Relaxed structures: InGa3S4

One point defect at a time was put into InGa3S4: Ga vacancy (site 1 of 3); Ga vacancy (site 2 of 3); S vacancy (site 3 of 4). The perfect cell has 32 atoms. Its lattice was held, and the atoms relaxed.

A neutral Ga vacancy (site 1 of 3) in InGa3S4 (P3m1), 32-atom cell, relaxed in PBE+D3(BJ) (GPAW):
{"group": "P3m1", "cell": {"a": 7.335, "c": 15.599}, "sites": [["Ga", "1b", "1/3", "2/3", 0.4258], ["Ga", "1b", "1/3", "2/3", 0.5838], ["Ga", "3d", 0.0074, 0.5037, 0.9135], ["Ga", "3d", 0.3349, 0.1674, 0.4259], ["Ga", "3d", 0.3349, 0.1675, 0.5841], ["In", "1a", 0, 0, 0.0013], ["In", "3d", 0.0152, 0.5076, 0.0819], ["S", "1b", "1/3", "2/3", 0.1758], ["S", "1b", "1/3", "2/3", 0.8394], ["S", "1c", "2/3", "1/3", 0.3551], ["S", "1c", "2/3", "1/3", 0.6549], ["S", "3d", 0.1662, 0.3325, 0.3575], ["S", "3d", 0.1664, 0.3329, 0.6525], ["S", "3d", 0.2858, 0.1429, 0.1307], ["S", "3d", 0.3047, 0.1524, 0.8716]]}

A neutral Ga vacancy (site 2 of 3) in InGa3S4 (P3m1), 32-atom cell, spin-polarized, relaxed in PBE+D3(BJ) (GPAW):
{"group": "P3m1", "cell": {"a": 7.335, "c": 15.599}, "sites": [["Ga", "1a", 0, 0, 0.6443], ["Ga", "1c", "2/3", "1/3", 0.9108], ["Ga", "3d", 0.0133, 0.5067, 0.5666], ["Ga", "3d", 0.1676, 0.3352, 0.9109], ["Ga", "3d", 0.5073, 0.0145, 0.4056], ["In", "1c", "2/3", "1/3", 0.079], ["In", "3d", 0.1655, 0.331, 0.0798], ["S", "1a", 0, 0, 0.1645], ["S", "1a", 0, 0, 0.8396], ["S", "1b", "1/3", "2/3", 0.3516], ["S", "1b", "1/3", "2/3", 0.6461], ["S", "3d", 0.0003, 0.5001, 0.8414], ["S", "3d", 0.3038, 0.1519, 0.3667], ["S", "3d", 0.3545, 0.1773, 0.6471], ["S", "3d", 0.5002, 0.0004, 0.1623]]}

A neutral S vacancy (site 3 of 4) in InGa3S4 (P3m1), 32-atom cell, relaxed in PBE+D3(BJ) (GPAW):
{"group": "P3m1", "cell": {"a": 7.335, "c": 15.599}, "sites": [["Ga", "1b", "1/3", "2/3", 0.9067], ["Ga", "1c", "2/3", "1/3", 0.4271], ["Ga", "1c", "2/3", "1/3", 0.5843], ["Ga", "3d", 0.1533, 0.3065, 0.5841], ["Ga", "3d", 0.164, 0.3279, 0.4242], ["Ga", "3d", 0.3335, 0.1668, 0.9095], ["In", "1b", "1/3", "2/3", 0.0751], ["In", "3d", 0.3334, 0.1667, 0.0774], ["S", "1a", 0, 0, 0.3513], ["S", "1c", "2/3", "1/3", 0.1611], ["S", "1c", "2/3", "1/3", 0.8408], ["S", "3d", 0.0031, 0.5015, 0.6486], ["S", "3d", 0.1654, 0.3309, 0.8396], ["S", "3d", 0.1676, 0.3352, 0.1603], ["S", "3d", 0.5002, 0.0005, 0.358]]}
